Relaxed structures from a DFT study of Se on O's site in SiO2 (P3221)

They can include metastable forms and reference structures, such as a clean host or a free molecule. Learned potentials proposed many of the starting structures, and made any amorphous part.

A periodic cell (O107SeSi54, charge -1, atomic moments summing to 0.5 μB), relaxed in r2SCAN:
162
Lattice="7.3794 -4.2605 -10.8317 0 8.521 -10.8317 7.3794 4.2605 10.8317" pbc="T T T"
O 8.78 5.505 -17.497
O 5.647 3.697 -17
Si 6.208 2.361 -16.31
O 7.659 2.681 -15.672
O 7.611 6.077 -15.21
Si 8.625 2.096 -14.516
Si 6.198 6.249 -14.459
Si 11.146 6.188 -14.49
O 8.028 0.707 -13.973
O 10.62 4.801 -13.857
O 5.778 4.841 -13.784
O 8.712 3.125 -13.269
O 11.239 7.285 -13.319
O 6.328 7.359 -13.288
Si 7.268 0.049 -12.704
Si 9.695 4.246 -12.654
Si 4.81 4.254 -12.63
O 6.341 1.136 -11.952
O 3.876 5.415 -12.015
O 8.809 5.43 -12.018
O 8.405 -0.495 -11.704
O 10.646 3.634 -11.504
O 13.045 7.818 -11.502
O 3.27 7.916 -11.5
O 8.194 7.917 -11.491
O 5.723 3.64 -11.449
Si 3.787 6.536 -10.856
Si 6.255 2.262 -10.799
Si 8.721 6.538 -10.846
Si 13.554 6.485 -10.763
O 7.715 2.536 -10.17
O 5.242 6.772 -10.204
O 10.162 6.779 -10.167
O 7.88 -2.103 -9.668
O 2.777 6.035 -9.7
O 7.702 6.025 -9.701
O 5.245 1.792 -9.629
O 10.19 1.811 -9.648
O 12.583 6.045 -9.546
Si 6.377 -2.823 -9.265
Si 3.802 2.049 -8.957
Si 8.719 2.008 -9.018
Si 11.087 6.211 -8.964
Si 1.329 6.277 -9.032
Si 6.255 6.291 -9.044
O 12.497 8.909 -8.65
O 10.55 4.767 -8.473
O 3.262 9.208 -8.478
O 8.226 0.603 -8.422
O 5.747 4.926 -8.355
O 8.257 9.168 -8.426
O 1.415 7.431 -7.907
O 6.341 7.444 -7.918
O 8.738 3.072 -7.796
O 3.9 3.164 -7.79
Se 5.725 -1.277 -7.646
O 10.988 7.144 -7.643
Si 11.905 8.438 -7.251
Si 2.326 8.614 -7.297
Si 7.297 8.57 -7.272
Si 7.312 0.114 -7.176
Si 9.677 4.245 -7.216
Si 4.8 4.348 -7.179
O 11.217 1.191 -6.596
O 6.535 1.404 -6.561
O 8.754 5.404 -6.578
O 13.699 5.448 -6.585
O 3.838 5.511 -6.612
O 6.375 9.731 -6.643
O 10.994 9.537 -6.48
O 10.651 3.686 -6.051
O 8.181 7.921 -6.088
O 3.266 8.015 -6.115
O 8.319 -0.462 -6.029
O 0.764 3.652 -6.021
O 5.709 3.805 -5.957
Si 8.685 -1.931 -5.473
Si 3.642 -2.068 -5.373
Si 1.284 2.262 -5.392
Si 11.156 2.292 -5.415
Si 6.289 2.424 -5.35
Si 8.68 6.537 -5.428
Si 3.748 6.63 -5.447
O 10.132 -1.794 -4.779
O 2.759 2.494 -4.783
O 12.613 2.504 -4.76
O 5.193 6.839 -4.763
O 5.057 -1.805 -4.653
O 10.112 6.769 -4.732
O 7.688 2.707 -4.605
O 5.238 1.793 -4.288
O 10.137 1.789 -4.27
O 2.712 6.125 -4.314
O 7.646 6.059 -4.281
O 12.61 6.104 -4.296
O 5.209 10.199 -4.33
O 10.037 10.231 -4.18
Si 3.779 1.997 -3.63
Si 13.599 2.002 -3.577
Si 8.72 2.05 -3.55
Si 6.193 6.275 -3.625
Si 11.163 6.277 -3.613
Si 8.6 10.554 -3.552
O 3.256 0.61 -2.995
O 8.153 0.65 -2.987
O 5.67 4.874 -3.022
O 10.695 4.872 -2.974
O 13.049 0.628 -2.94
O 8.021 9.196 -2.912
O 3.844 3.108 -2.456
O 13.692 3.138 -2.438
O 6.269 7.327 -2.401
O 11.237 7.377 -2.429
O 8.714 11.686 -2.406
O 8.88 3.089 -2.328
Si 12.106 -0.059 -1.815
Si 2.315 0.037 -1.805
Si 7.244 -0.004 -1.822
Si 4.784 4.251 -1.819
Si 9.85 4.237 -1.747
Si 7.168 8.49 -1.741
O 11.06 1.016 -1.217
O 6.288 1.119 -1.168
O 1.424 1.205 -1.16
O 3.87 5.392 -1.143
O 8.925 5.375 -1.074
O 6.195 9.553 -1.029
O 5.77 3.641 -0.692
O 10.861 3.601 -0.666
O 8.19 7.871 -0.653
Si 11.277 2.148 -0.06
Si 1.45 2.421 -0.075
Si 6.292 2.267 -0.028
Si 3.803 6.533 -0.001
Si 8.753 6.529 0.039
O 12.828 2.106 0.322
O 7.782 2.479 0.544
O 2.974 2.587 0.474
O 5.269 6.778 0.628
O 7.669 10.956 0.639
O 10.177 6.843 0.723
O 5.344 1.819 1.204
O 10.25 1.848 1.161
O 7.722 6.024 1.178
Si 8.769 2.033 1.747
Si 3.835 2.064 1.735
Si 6.261 6.287 1.806
O 5.732 4.913 2.46
O 10.606 4.961 2.532
O 8.234 9.162 2.497
O 3.835 3.169 2.919
O 8.729 3.173 2.892
O 6.322 7.424 2.953
Si 4.762 4.297 3.597
Si 9.643 4.274 3.631
Si 7.253 8.555 3.627
O 8.689 5.411 4.269
O 10.46 3.579 4.837
O 5.654 3.656 4.782
Si 6.216 2.275 5.391
O 7.63 2.564 6.1
O 7.682 6.012 6.618

A periodic cell (O107SeSi54, charge +1, atomic moments summing to 0.7 μB), relaxed in r2SCAN:
162
Lattice="7.3794 -4.2605 -10.8317 0 8.521 -10.8317 7.3794 4.2605 10.8317" pbc="T T T"
O 8.722 5.484 -17.456
O 5.651 3.645 -16.846
Si 6.198 2.257 -16.222
O 7.654 2.507 -15.585
O 7.638 6.022 -15.11
Si 11.161 6.2 -14.451
Si 8.656 1.991 -14.424
Si 6.183 6.252 -14.447
O 8.123 0.609 -13.783
O 10.611 4.814 -13.844
O 5.663 4.873 -13.799
O 11.221 7.287 -13.26
O 6.258 7.384 -13.3
O 8.726 3.097 -13.246
Si 7.189 -0.015 -12.621
Si 4.734 4.249 -12.625
Si 9.677 4.252 -12.648
O 6.252 1.113 -11.95
O 3.803 5.395 -11.983
O 8.753 5.418 -12.029
O 8.127 -0.639 -11.452
O 5.67 3.627 -11.458
O 10.636 3.676 -11.482
O 3.251 7.911 -11.497
O 8.15 7.916 -11.516
O 13.052 7.941 -11.464
Si 8.677 6.539 -10.865
Si 6.199 2.252 -10.808
Si 3.755 6.532 -10.834
Si 13.593 6.55 -10.833
O 7.673 2.474 -10.189
O 5.221 6.766 -10.211
O 10.137 6.778 -10.218
O 7.758 -2.57 -9.662
O 10.187 1.804 -9.691
O 7.683 6.037 -9.693
O 2.752 6.061 -9.658
O 12.592 6.05 -9.666
O 5.21 1.762 -9.611
Si 6.229 -2.545 -9.231
Si 8.737 2.047 -9.061
Si 3.754 2.067 -8.962
Si 1.292 6.296 -9.019
Si 6.229 6.287 -9.043
Si 11.12 6.255 -9.049
O 8.295 0.629 -8.38
O 5.704 4.914 -8.375
O 10.614 4.865 -8.417
O 13.105 8.962 -8.413
O 3.243 9.162 -8.383
O 8.196 9.152 -8.402
O 8.754 3.143 -7.879
O 11.147 7.349 -7.85
O 1.351 7.422 -7.857
O 6.298 7.415 -7.889
Se 5.613 -0.891 -7.76
O 3.881 3.15 -7.773
Si 9.68 4.296 -7.23
Si 4.758 4.371 -7.185
Si 12.107 8.458 -7.209
Si 2.287 8.568 -7.222
Si 7.237 8.554 -7.245
Si 7.441 0.287 -7.078
O 11.171 1.166 -6.572
O 8.739 5.446 -6.609
O 13.64 5.433 -6.583
O 3.784 5.524 -6.621
O 6.298 9.71 -6.628
O 11.223 9.684 -6.636
O 6.624 1.528 -6.514
O 10.599 3.678 -6.055
O 8.157 7.942 -6.065
O 3.127 -0.641 -6.025
O 8.205 -0.553 -5.969
O 0.746 3.676 -6.037
O 3.182 7.985 -6.008
O 5.674 3.872 -5.942
Si 3.702 -2.026 -5.419
Si 8.689 -1.996 -5.391
Si 1.257 2.289 -5.395
Si 11.11 2.293 -5.411
Si 3.722 6.588 -5.4
Si 8.667 6.551 -5.427
Si 6.276 2.535 -5.29
O 5.176 -1.771 -4.795
O 10.144 -1.783 -4.757
O 2.729 2.51 -4.778
O 12.571 2.519 -4.771
O 5.184 6.807 -4.757
O 10.13 6.768 -4.779
O 7.662 2.804 -4.533
O 5.212 1.821 -4.309
O 10.085 1.807 -4.258
O 2.732 6.029 -4.25
O 7.655 6.058 -4.271
O 10.115 10.203 -4.263
O 5.234 10.252 -4.276
O 12.581 6.007 -4.229
Si 3.755 2.021 -3.631
Si 13.56 2.002 -3.603
Si 6.202 6.282 -3.615
Si 11.116 6.253 -3.607
Si 8.661 10.5 -3.619
Si 8.682 2.072 -3.512
O 3.267 0.618 -3.002
O 13.013 0.615 -2.986
O 8.094 0.654 -3.014
O 5.701 4.879 -2.989
O 10.589 4.86 -2.983
O 8.127 9.13 -2.97
O 3.826 3.127 -2.455
O 8.767 11.634 -2.474
O 13.625 3.105 -2.424
O 6.272 7.372 -2.42
O 11.182 7.358 -2.429
O 8.831 3.056 -2.246
Si 2.328 -0.004 -1.841
Si 7.192 0.014 -1.831
Si 12.097 -0.03 -1.824
Si 4.768 4.273 -1.818
Si 7.205 8.525 -1.79
Si 9.743 4.279 -1.739
O 1.39 1.146 -1.2
O 11.064 1.078 -1.24
O 6.257 1.152 -1.177
O 3.841 5.432 -1.188
O 6.282 9.694 -1.165
O 8.831 5.434 -1.098
O 5.697 3.656 -0.646
O 10.749 3.675 -0.617
O 8.146 7.926 -0.619
Si 11.117 2.202 -0.084
Si 1.35 2.252 -0.03
Si 6.227 2.273 -0.012
Si 3.808 6.556 -0.031
Si 8.701 6.567 0.045
O 12.67 2.226 0.41
O 2.795 2.509 0.62
O 7.706 2.491 0.595
O 5.267 6.781 0.61
O 7.669 11.065 0.647
O 10.146 6.854 0.71
O 5.249 1.782 1.18
O 10.182 1.81 1.171
O 7.704 6.034 1.2
Si 3.785 2.018 1.808
Si 8.692 2.017 1.78
Si 6.232 6.281 1.809
O 5.683 4.911 2.455
O 10.577 4.951 2.516
O 8.149 9.175 2.46
O 8.714 3.152 2.929
O 3.818 3.145 2.965
O 6.277 7.407 2.966
Si 4.748 4.291 3.618
Si 9.603 4.289 3.635
Si 7.206 8.551 3.615
O 8.667 5.425 4.273
O 5.673 3.669 4.789
Si 6.22 2.277 5.395
O 7.679 2.506 6.042
O 7.65 6.039 6.608

A periodic cell (O47SeSi24, charge +2), relaxed in r2SCAN:
72
Lattice="-4.9196 -8.521 0 -9.8392 0 0 0 0 -10.8317" pbc="T T T"
Si -3.633 -6.173 -10.827
Si -10.871 -2.115 -10.752
O -7.091 -6.229 -10.542
O -4.517 -1.697 -10.321
O -11.989 -6.015 -10.228
O -9.479 -2.062 -9.907
O -9.507 -6.824 -9.742
O -2.129 -2.657 -9.704
O -6.877 -2.57 -9.719
O -4.648 -6.465 -9.557
Si -6.203 -6.594 -9.296
Si -10.944 -6.481 -9.096
Si -3.563 -2.233 -9.144
Si -8.242 -2.299 -8.946
O -4.194 -3.569 -8.447
O -11.46 -7.774 -8.3
O -6.585 -7.784 -8.314
O -10.758 -5.225 -8.079
O -8.452 -3.831 -8.103
O -3.462 -1.128 -7.974
O -8.166 -1.222 -7.775
Se -6.997 -5.034 -7.605
Si -7.562 -8.509 -7.21
Si -12.379 -8.42 -7.146
Si -9.896 -4.293 -7.138
Si -5.025 -3.858 -7.129
O -10.63 -2.934 -6.77
O -13.517 -7.381 -6.675
O -8.59 -7.458 -6.547
O -5.706 -2.606 -6.465
O -4.387 -4.947 -6.174
O -1.664 -0.571 -6.082
O -9.255 -5.011 -5.875
O -6.569 -0.288 -5.852
Si -3.758 -6.292 -5.482
Si -10.931 -1.951 -5.486
Si -8.704 -6.435 -5.285
Si -5.987 -1.635 -5.183
O -12.128 -5.996 -4.891
O -7.244 -6.208 -4.658
O -9.551 -1.678 -4.72
O -2.204 -2.648 -4.545
O -4.565 -1.446 -4.464
O -4.718 -6.786 -4.304
O -9.745 -6.917 -4.177
O -7.063 -2.335 -4.214
Si -6.13 -6.609 -3.552
Si -11.213 -6.501 -3.644
Si -3.503 -2.348 -3.622
Si -8.548 -2.231 -3.574
O -4.172 -3.749 -3.174
O -9.037 -3.689 -3.083
O -6.487 -8.012 -2.852
O -11.828 -7.81 -2.942
O -11.102 -5.289 -2.584
O -6.044 -5.432 -2.452
O -3.12 -1.537 -2.292
O -8.56 -1.218 -2.312
Si -10.002 -4.304 -1.942
Si -5.065 -4.267 -1.923
Si -12.606 -8.517 -1.723
Si -2.439 -0.209 -1.705
O -5.932 -3.042 -1.31
O -8.54 -7.731 -1.221
O -10.746 -3.113 -1.161
O -13.563 -7.445 -0.981
O -9.106 -5.119 -0.878
O -4.106 -4.829 -0.736
O -6.635 -0.579 -0.627
O -1.482 -0.645 -0.45
Si -8.623 -6.484 -0.22
Si -5.977 -1.959 -0.121

A periodic cell (O107SeSi54, charge +2), relaxed in r2SCAN:
162
Lattice="7.3794 -4.2605 -10.8317 0 8.521 -10.8317 7.3794 4.2605 10.8317" pbc="T T T"
O 8.697 5.444 -17.484
O 5.654 3.654 -16.879
Si 6.202 2.264 -16.247
Si 3.651 6.417 -16.126
O 7.664 2.52 -15.629
O 7.605 6.025 -15.132
Si 11.066 6.192 -14.55
Si 8.665 1.998 -14.47
Si 6.173 6.236 -14.426
O 8.159 0.583 -13.883
O 10.508 4.807 -13.947
O 5.66 4.845 -13.802
O 8.694 3.067 -13.255
O 11.22 7.245 -13.341
O 6.243 7.364 -13.278
Si 7.248 -0.034 -12.708
Si 9.646 4.245 -12.697
Si 4.719 4.237 -12.64
O 8.737 5.42 -12.074
O 6.307 1.108 -12.045
O 3.79 5.372 -11.981
O 8.185 -0.598 -11.511
O 5.664 3.618 -11.48
O 10.63 3.683 -11.54
O 3.237 7.894 -11.501
O 8.143 7.917 -11.513
O 13.003 7.886 -11.496
Si 6.291 2.257 -10.914
Si 8.683 6.525 -10.899
Si 3.75 6.518 -10.839
Si 13.583 6.522 -10.829
O 7.746 2.537 -10.292
O 10.147 6.768 -10.261
O 5.218 6.743 -10.215
O 5.356 1.739 -9.669
O 10.19 1.833 -9.673
O 2.739 6.04 -9.672
O 7.694 6.003 -9.732
O 7.683 -2.348 -9.598
O 12.599 6.044 -9.641
Si 6.126 -2.43 -9.33
Si 8.724 2.091 -9.092
Si 6.257 6.29 -9.066
Si 11.116 6.276 -9.069
Si 1.28 6.292 -9.035
Si 3.965 2.027 -8.945
O 8.155 0.695 -8.434
O 5.739 4.931 -8.355
O 10.581 4.919 -8.399
O 3.229 9.14 -8.408
O 8.294 9.216 -8.33
O 13.073 9.229 -8.293
O 3.795 0.487 -8.1
O 6.364 7.449 -7.952
O 8.722 3.163 -7.891
O 1.354 7.393 -7.854
O 11.172 7.43 -7.929
O 3.982 3.118 -7.78
Se 5.289 -0.798 -7.699
Si 9.655 4.309 -7.227
Si 4.792 4.4 -7.169
Si 2.29 8.547 -7.234
Si 12.071 8.51 -7.18
Si 7.272 8.573 -7.248
Si 7.28 0.369 -7.149
O 6.316 9.736 -6.679
O 11.145 1.148 -6.577
O 8.711 5.441 -6.578
O 13.629 5.436 -6.606
O 3.793 5.54 -6.639
O 6.483 1.583 -6.532
O 11.112 9.634 -6.532
O 7.956 -0.65 -6.138
O 0.755 3.691 -6.082
O 10.592 3.67 -6.078
O 8.129 7.941 -6.037
O 3.213 7.997 -6.026
O 5.653 3.919 -5.886
Si 8.605 -2.005 -5.459
Si 1.309 2.32 -5.469
Si 11.089 2.283 -5.425
Si 3.749 6.608 -5.408
Si 8.651 6.552 -5.403
Si 6.215 2.56 -5.251
O 10.05 -1.703 -4.828
O 12.542 2.495 -4.767
O 10.13 6.785 -4.793
O 5.134 -1.802 -4.748
O 2.708 2.572 -4.726
O 5.207 6.815 -4.744
O 7.636 2.764 -4.559
O 5.125 10.196 -4.385
O 5.161 1.831 -4.272
O 10.047 1.786 -4.291
O 2.753 6.057 -4.265
O 12.585 6.022 -4.248
O 7.667 6.053 -4.225
O 10.075 10.154 -4.131
Si 13.6 1.934 -3.683
Si 3.708 2.034 -3.575
Si 6.199 6.262 -3.586
Si 11.115 6.252 -3.63
Si 8.655 2.04 -3.533
Si 8.599 10.464 -3.54
O 3.163 0.641 -2.974
O 8.063 0.628 -3.032
O 13.079 0.551 -3.025
O 5.663 4.851 -3.002
O 10.572 4.854 -3.029
O 8.108 9.081 -2.893
O 13.747 3.034 -2.504
O 3.802 3.108 -2.38
O 11.171 7.332 -2.425
O 8.691 11.63 -2.424
O 8.804 3.038 -2.28
O 6.294 7.294 -2.336
Si 12.104 -0.085 -1.903
Si 2.261 -0.009 -1.794
Si 7.177 0.003 -1.826
Si 4.76 4.269 -1.792
Si 9.725 4.263 -1.793
Si 7.23 8.444 -1.701
O 11.042 1.039 -1.389
O 6.247 1.147 -1.172
O 3.833 5.426 -1.168
O 1.325 1.118 -1.096
O 8.823 5.396 -1.105
O 6.3 9.609 -1.094
O 10.737 3.643 -0.681
O 5.722 3.667 -0.64
O 8.222 7.861 -0.545
Si 11.088 2.144 -0.23
Si 1.337 2.306 -0.008
Si 6.224 2.27 -0.01
Si 3.791 6.578 -0.042
Si 8.697 6.457 0.097
O 12.652 2.18 0.231
O 2.781 2.523 0.644
O 7.712 2.47 0.595
O 5.247 6.809 0.607
O 7.652 11.098 0.646
O 10.137 6.522 0.877
O 10.212 1.731 1.061
O 5.245 1.794 1.184
O 7.653 5.956 1.208
Si 8.757 2.013 1.723
Si 3.778 2.007 1.815
Si 6.188 6.268 1.806
O 5.631 4.9 2.444
O 8.123 9.164 2.415
O 8.937 3.264 2.757
O 3.802 3.111 2.994
O 6.265 7.387 2.966
Si 4.723 4.277 3.621
Si 7.187 8.555 3.583
Si 9.753 4.242 3.695
O 8.966 5.563 4.092
O 5.688 3.673 4.791
O 10.413 3.553 4.968
Si 6.188 2.254 5.382
O 7.627 2.435 6.096
O 7.631 5.926 6.395

A periodic cell (O47SeSi24, charge +2), relaxed in r2SCAN:
72
Lattice="-4.9196 -8.521 0 -9.8392 0 0 0 0 -10.8317" pbc="T T T"
O -12.031 -6.017 -10.27
O -4.637 -1.812 -10.254
O -7.091 -6.051 -10.246
O -9.497 -1.837 -10.066
O -2.141 -2.526 -9.788
O -9.557 -6.707 -9.69
O -4.614 -6.724 -9.612
O -7.021 -2.648 -9.612
Si -6.127 -6.726 -9.159
Si -11.04 -6.493 -9.088
Si -3.586 -2.297 -9.147
Si -8.452 -2.304 -8.943
O -4.083 -3.705 -8.461
O -6.613 -8.029 -8.39
O -11.522 -7.872 -8.412
O -8.914 -3.729 -8.234
O -11.012 -5.332 -7.956
O -3.541 -1.244 -7.922
O -8.329 -1.205 -7.774
Se -6.786 -5.18 -7.5
Si -12.416 -8.461 -7.205
Si -10.072 -4.293 -7.184
Si -2.681 -0.098 -7.217
Si -4.846 -3.945 -7.084
O -13.425 -7.32 -6.653
O -8.582 -7.469 -6.633
O -10.944 -3.072 -6.627
O -5.616 -2.691 -6.51
O -9.274 -5.015 -5.981
O -4.106 -4.853 -6.014
O -1.742 -0.619 -6.025
O -6.558 -0.366 -5.952
Si -8.669 -6.402 -5.412
Si -13.433 -6.29 -5.411
Si -1.173 -1.998 -5.403
Si -5.972 -1.699 -5.269
O -7.11 -6.124 -4.939
O -11.987 -6.09 -4.755
O -9.545 -1.76 -4.799
O -4.579 -1.457 -4.512
O -4.654 -6.778 -4.304
O -2.186 -2.551 -4.276
O -7.049 -2.409 -4.306
O -9.54 -6.893 -4.167
Si -6.112 -6.553 -3.677
Si -8.52 -2.257 -3.648
Si -11.01 -6.567 -3.548
Si -3.576 -2.249 -3.511
O -8.991 -3.688 -3.069
O -6.648 -7.92 -3.022
O -4.206 -3.649 -3.02
O -11.548 -7.916 -2.862
O -6.105 -5.388 -2.567
O -10.914 -5.38 -2.463
O -8.51 -1.175 -2.451
O -3.369 -1.296 -2.23
Si -5.163 -4.269 -1.873
Si -9.941 -4.233 -1.88
Si -7.611 -0.038 -1.752
Si -2.521 -0.022 -1.751
O -8.443 -7.427 -1.155
O -6.096 -3.126 -1.219
O -10.8 -3.025 -1.246
O -13.505 -7.422 -1.146
O -9.027 -4.863 -0.696
O -4.264 -4.91 -0.686
O -1.497 -0.516 -0.587
O -6.737 -0.669 -0.541
Si -8.589 -6.262 -0.062
Si -3.663 -6.253 -0.041
Si -6.118 -2.057 -0.011
Si -10.899 -1.98 -0.027

A periodic cell (O47SeSi24, charge +2), relaxed in r2SCAN:
72
Lattice="-4.9196 -8.521 0 -9.8392 0 0 0 0 -10.8317" pbc="T T T"
Si -6.128 -2.154 -10.8
O -7.043 -6.152 -10.414
O -11.952 -6.004 -10.233
O -4.676 -1.903 -10.164
O -9.467 -1.714 -10.168
O -2.107 -2.435 -9.727
O -9.493 -6.658 -9.611
O -4.562 -6.693 -9.628
O -7.095 -2.769 -9.587
Si -6.096 -6.712 -9.247
Si -3.555 -2.255 -9.072
Si -10.997 -6.498 -9.026
Si -8.551 -2.279 -8.975
O -6.554 -7.964 -8.382
O -11.494 -7.902 -8.412
O -3.954 -3.668 -8.341
O -9.197 -3.62 -8.337
O -3.555 -1.124 -7.919
O -11.04 -5.402 -7.833
Se -6.789 -5.007 -7.787
O -8.332 -1.2 -7.808
Si -12.417 -8.469 -7.214
Si -10.148 -4.246 -7.17
Si -2.646 -0.007 -7.216
Si -4.831 -3.962 -7.042
O -13.432 -7.337 -6.663
O -8.483 -7.315 -6.66
O -11.067 -3.094 -6.541
O -5.62 -2.716 -6.47
O -9.182 -4.88 -6.025
O -4.187 -4.912 -5.957
O -1.755 -0.59 -6.015
O -6.578 -0.385 -5.953
Si -13.493 -6.351 -5.385
Si -8.625 -6.277 -5.41
Si -1.217 -1.97 -5.363
Si -5.992 -1.707 -5.252
O -7.12 -6.021 -4.846
O -9.567 -1.754 -4.797
O -12.062 -6.139 -4.702
O -4.604 -1.443 -4.493
O -4.711 -6.895 -4.3
O -7.071 -2.406 -4.285
O -9.578 -6.82 -4.242
O -2.201 -2.48 -4.195
Si -6.151 -6.589 -3.649
Si -8.546 -2.245 -3.64
Si -11.02 -6.573 -3.539
Si -3.625 -2.244 -3.479
O -6.772 -7.942 -3.031
O -9.031 -3.661 -3.037
O -4.247 -3.664 -3.041
O -11.463 -7.948 -2.812
O -6.04 -5.489 -2.479
O -10.936 -5.382 -2.45
O -8.51 -1.151 -2.451
O -3.47 -1.327 -2.166
Si -5.124 -4.322 -1.853
Si -9.978 -4.227 -1.856
Si -7.565 -0.068 -1.729
Si -2.629 -0.025 -1.747
O -8.59 -7.454 -1.162
O -6.088 -3.222 -1.166
O -10.845 -3.026 -1.212
O -13.413 -7.425 -1.117
O -9.054 -4.862 -0.681
O -4.149 -4.896 -0.692
O -1.566 -0.483 -0.602
O -6.743 -0.767 -0.506
Si -8.608 -6.273 -0.073
Si -13.412 -6.241 -0.03
Si -10.916 -1.925 -0.037

A periodic cell (O47SeSi24, charge -2), relaxed in r2SCAN:
72
Lattice="-4.9196 -8.521 0 -9.8392 0 0 0 0 -10.8317" pbc="T T T"
Si -13.472 -6.374 -10.799
Si -8.459 -6.22 -10.753
Si -6.129 -2.149 -10.729
O -11.949 -6.22 -10.279
O -9.484 -1.53 -10.286
O -6.994 -5.952 -10.142
O -2.189 -2.459 -9.998
O -4.75 -1.842 -9.962
O -7.251 -2.728 -9.724
O -9.486 -6.787 -9.642
O -4.638 -6.634 -9.589
Si -8.699 -2.316 -9.09
Si -3.469 -2.257 -9.057
Si -10.978 -6.605 -9.043
Si -6.029 -6.11 -8.776
O -9.716 -3.47 -8.683
O -11.484 -8.025 -8.437
O -3.747 -3.697 -8.404
O -6.429 -7.528 -8.025
O -3.206 -1.058 -8.015
O -11.03 -5.499 -7.893
O -8.413 -1.287 -7.868
Si -4.887 -4.386 -7.445
Se -7.754 -4.89 -7.321
Si -7.483 -0.122 -7.261
Si -10.018 -4.369 -7.221
Si -7.412 -8.432 -7.118
O -5.548 -3.022 -6.771
O -13.343 -7.528 -6.589
O -10.957 -3.129 -6.598
O -8.572 -7.606 -6.367
O -4.12 -5.041 -6.149
O -6.529 -0.697 -6.093
O -1.572 -0.626 -5.99
O -9.866 -5.105 -5.659
Si -5.901 -2.071 -5.531
Si -13.503 -6.408 -5.441
Si -8.718 -6.258 -5.413
Si -10.942 -2.06 -5.416
O -9.455 -1.898 -4.791
O -4.548 -1.726 -4.724
O -12.15 -6.232 -4.607
O -7.319 -5.928 -4.602
O -4.816 -6.859 -4.407
O -6.955 -2.663 -4.438
O -2.095 -2.479 -4.191
O -9.562 -6.98 -4.142
Si -6.197 -6.526 -3.653
Si -8.37 -2.383 -3.707
Si -3.563 -2.256 -3.57
Si -10.981 -6.561 -3.543
O -6.698 -7.929 -3.045
O -8.808 -3.744 -2.965
O -4.118 -3.656 -2.986
O -11.452 -7.843 -2.682
O -8.286 -1.232 -2.569
O -10.878 -5.302 -2.517
O -5.933 -5.475 -2.446
O -3.549 -1.189 -2.345
Si -9.867 -4.247 -1.852
Si -7.558 -8.482 -1.813
Si -4.991 -4.339 -1.812
Si -7.533 -0.095 -1.711
O -10.706 -2.974 -1.321
O -13.513 -7.587 -1.059
O -8.428 -7.331 -1.111
O -5.9 -3.227 -1.083
O -3.989 -4.993 -0.739
O -1.593 -0.494 -0.72
O -9.049 -4.879 -0.611
O -6.645 -0.772 -0.547
Si -10.896 -1.889 -0.14
